Relaxed structures: Pb2SSe

Films of Pb2SSe with (11-20) faces were cut to different thicknesses. Each has the bulk's composition, and bare surfaces. The in-plane lattice was held at the bulk's, and all atoms relaxed.

The (11-20) surface of Pb2SSe (P3m1), 5.0 Å film, relaxed in PBEsol (Quantum ESPRESSO):
8
Lattice="6.0191 0 0 0 8.7384 0 0 0 15.5187" pbc="T T F"
Pb 0.17 7.321 6.44
Pb 3.339 4.38 6.484
Se 0.481 4.5 6.748
S 3.51 7.102 6.894
S 3.51 2.733 8.624
Se 0.481 0.13 8.77
Pb 3.339 0.011 9.035
Pb 0.17 2.951 9.079

The (11-20) surface of Pb2SSe (P3m1), 7.6 Å film, relaxed in PBEsol (Quantum ESPRESSO):
12
Lattice="6.0191 0 0 0 8.7384 0 0 0 18.0375" pbc="T T F"
Pb 0.209 7.266 6.471
Pb 3.372 4.424 6.584
Se 0.431 4.519 6.598
S 3.455 7.073 6.78
Pb 0.324 3.031 9.019
S 3.444 3.225 9.019
Se 0.423 8.487 9.019
Pb 3.374 8.6 9.019
S 3.455 7.073 11.257
Se 0.431 4.519 11.44
Pb 3.372 4.424 11.453
Pb 0.209 7.266 11.567

The (11-20) surface of Pb2SSe (P3m1), 10.1 Å film, relaxed in PBEsol (Quantum ESPRESSO):
16
Lattice="6.0191 0 0 0 8.7384 0 0 0 20.5562" pbc="T T F"
Pb 0.137 7.277 6.439
Pb 3.368 4.371 6.61
Se 0.446 4.539 6.652
S 3.468 7.001 6.934
Se 0.422 8.644 8.929
Pb 0.331 2.942 9.034
S 3.445 3.073 9.032
Pb 3.382 0.019 9.071
Pb 3.382 4.388 11.485
Pb 0.331 7.311 11.522
S 3.445 7.442 11.525
Se 0.422 4.275 11.627
S 3.468 2.632 13.622
Pb 3.368 0.002 13.946
Se 0.446 0.17 13.904
Pb 0.137 2.908 14.117
